Relaxed structures: MnNiP2S6

Biaxial strain was applied to MnNiP2S6 in the (001) plane. Positive strain is tensile. Indices refer to the conventional cell of the ordered crystal (C2). The atoms and the rest of the lattice relaxed, so that the only stress is the imposed one.

MnNiP2S6 (C2), -2.4% biaxial strain in the (001) plane, spin-polarized, relaxed in rev-vdW-DF2 (VASP):
{"group": "C2", "cell": {"a": 5.742, "b": 9.957, "c": 6.656, "beta": 106.31}, "sites": [["Mn", "2a", 0, 0.667, 0], ["Ni", "2a", 0, 0.3332, 0], ["P", "4c", 0.057, 0.0001, 0.1727], ["S", "4c", 0.2377, 0.4949, 0.2483], ["S", "4c", 0.2394, 0.3308, 0.752], ["S", "4c", 0.2457, 0.1741, 0.2492]]}

MnNiP2S6 (C2), -1.2% biaxial strain in the (001) plane, spin-polarized, relaxed in rev-vdW-DF2 (VASP):
{"group": "C2", "cell": {"a": 5.813, "b": 10.079, "c": 6.639, "beta": 106.78}, "sites": [["Mn", "2a", 0, 0.6673, 0], ["Ni", "2a", 0, 0.333, 0], ["P", "4c", 0.0577, 0, 0.1732], ["S", "4c", 0.2397, 0.3322, 0.7529], ["S", "4c", 0.2403, 0.4946, 0.2468], ["S", "4c", 0.2444, 0.1731, 0.2482]]}

MnNiP2S6 (C2), +1.2% biaxial strain in the (001) plane, spin-polarized, relaxed in rev-vdW-DF2 (VASP):
{"group": "C2", "cell": {"a": 5.954, "b": 10.324, "c": 6.589, "beta": 107.33}, "sites": [["Mn", "2a", 0, 0.6675, 0], ["Ni", "2a", 0, 0.3328, 0], ["P", "4c", 0.058, 0, 0.1743], ["S", "4c", 0.2406, 0.1709, 0.2466], ["S", "4c", 0.2419, 0.3348, 0.7545], ["S", "4c", 0.2441, 0.4941, 0.2447]]}

MnNiP2S6 (C2), +2.4% biaxial strain in the (001) plane, spin-polarized, relaxed in rev-vdW-DF2 (VASP):
{"group": "C2", "cell": {"a": 6.024, "b": 10.446, "c": 6.564, "beta": 107.57}, "sites": [["Mn", "2a", 0, 0.6676, 0], ["Ni", "2a", 0, 0.3328, 0], ["P", "4c", 0.0581, 0, 0.1748], ["S", "4c", 0.2387, 0.1699, 0.246], ["S", "4c", 0.2432, 0.3361, 0.7551], ["S", "4c", 0.246, 0.4939, 0.2438]]}

MnNiP2S6 (C2), +2.4% biaxial strain in the (001) plane, other dimensions held, spin-polarized, relaxed in rev-vdW-DF2 (VASP):
{"group": "C2", "cell": {"a": 6.025, "b": 10.446, "c": 6.628, "beta": 107.42}, "sites": [["Mn", "2a", 0, 0.6674, 0], ["Ni", "2a", 0, 0.333, 0], ["P", "4c", 0.0577, 0, 0.1731], ["S", "4c", 0.2382, 0.1698, 0.2438], ["S", "4c", 0.2436, 0.3361, 0.7572], ["S", "4c", 0.2459, 0.4938, 0.2422]]}
